Relaxed structures: Mg2TiGeO6

One point defect at a time was put into Mg2TiGeO6: Ti-on-Mg antisite (site 1 of 2); Ge-on-Ti antisite. The perfect cell has 40 atoms. Its lattice was held, and the atoms relaxed.

A neutral Ti-on-Mg antisite (site 1 of 2) in Mg2TiGeO6 (R3), 40-atom cell, spin-polarized, relaxed in PBEsol (VASP):
{"group": "R3", "cell": {"a": 10.033, "c": 13.766}, "sites": [["Ge", "3a", 0, 0, 0.1507], ["Ge", "9b", 0.0011, 0.4997, 0.1495], ["Mg", "3a", 0, 0, 0.3586], ["Mg", "9b", 0.1663, 0.8326, 0.9777], ["Mg", "9b", 0.1693, 0.8292, 0.6915], ["O", "9b", 0.0044, 0.353, 0.2433], ["O", "9b", 0.0068, 0.8539, 0.2449], ["O", "9b", 0.013, 0.8329, 0.5806], ["O", "9b", 0.0213, 0.6726, 0.0879], ["O", "9b", 0.0228, 0.1735, 0.0869], ["O", "9b", 0.1533, 0.4799, 0.0871], ["O", "9b", 0.1618, 0.0115, 0.7509], ["O", "9b", 0.1723, 0.6893, 0.5763], ["Ti", "3a", 0, 0, 0.6512], ["Ti", "3a", 0, 0, 0.85], ["Ti", "9b", 0.0008, 0.4993, 0.8532]]}

A neutral Ge-on-Ti antisite in Mg2TiGeO6 (R3), 40-atom cell, relaxed in PBEsol (VASP):
{"group": "R3", "cell": {"a": 10.033, "c": 13.766}, "sites": [["Ge", "3a", 0, 0, 0.1497], ["Ge", "3a", 0, 0, 0.8469], ["Ge", "9b", 0.1667, 0.8311, 0.4836], ["Mg", "3a", 0, 0, 0.3595], ["Mg", "3a", 0, 0, 0.6427], ["Mg", "9b", 0.0014, 0.5006, 0.6441], ["Mg", "9b", 0.1675, 0.8314, 0.6921], ["O", "9b", 0.0075, 0.8545, 0.2445], ["O", "9b", 0.0087, 0.3553, 0.2456], ["O", "9b", 0.0139, 0.8234, 0.5785], ["O", "9b", 0.0214, 0.1734, 0.0873], ["O", "9b", 0.0219, 0.6738, 0.0864], ["O", "9b", 0.1502, 0.4786, 0.0877], ["O", "9b", 0.1561, 0.0104, 0.755], ["O", "9b", 0.1756, 0.1562, 0.9089], ["Ti", "9b", 0.0004, 0.4996, 0.8534]]}
